Relaxed structures: CaPbTe2

Films of CaPbTe2 with (11-20) faces were cut to different thicknesses. Each has the bulk's composition, and bare surfaces. Indices refer to the conventional cell of the ordered crystal (R-3m). On the cubic axes of the simpler crystal in which Ca and Pb aren't told apart, (11-20) is of the type {110}. The in-plane lattice was held at the bulk's, and all atoms relaxed.

The (11-20) surface of CaPbTe2 (R-3m), 4.5 Å film, relaxed in PBEsol (VASP):
8
Lattice="7.8638 0 0 -2.5832 7.3666 0 0 0 15.2536" pbc="T T F"
Te 1.295 2.03 6.401
Te 3.986 5.337 6.401
Pb 3.932 0 6.766
Ca -1.292 3.683 7.015
Ca 0 0 8.239
Pb 2.64 3.683 8.487
Te 5.277 1.654 8.852
Te 0.003 5.713 8.852

The (11-20) surface of CaPbTe2 (R-3m), 6.8 Å film, relaxed in PBEsol (VASP):
12
Lattice="7.8638 0 0 -2.5832 7.3666 0 0 0 17.5073" pbc="T T F"
Te 1.211 1.862 6.505
Te 4.069 5.505 6.505
Pb 3.932 0 6.592
Ca -1.292 3.683 6.693
Ca 0 0 8.754
Te 5.205 1.775 8.754
Pb 2.64 3.683 8.754
Te 0.075 5.591 8.754
Ca -1.292 3.683 10.814
Pb 3.932 0 10.915
Te 1.211 1.862 11.002
Te 4.069 5.505 11.002

The (11-20) surface of CaPbTe2 (R-3m), 9.0 Å film, relaxed in PBEsol (VASP):
16
Lattice="7.8638 0 0 -2.5832 7.3666 0 0 0 19.7609" pbc="T T F"
Te 1.223 1.863 6.373
Te 4.058 5.503 6.373
Pb 3.932 0 6.783
Ca -1.292 3.683 6.784
Pb 2.64 3.683 8.376
Ca 0 0 8.51
Te 5.276 1.811 8.805
Te 0.005 5.556 8.805
Te 1.296 1.873 10.956
Te 3.984 5.494 10.956
Ca -1.292 3.683 11.251
Pb 3.932 0 11.385
Ca 0 0 12.977
Pb 2.64 3.683 12.978
Te 5.349 1.82 13.388
Te -0.069 5.547 13.388
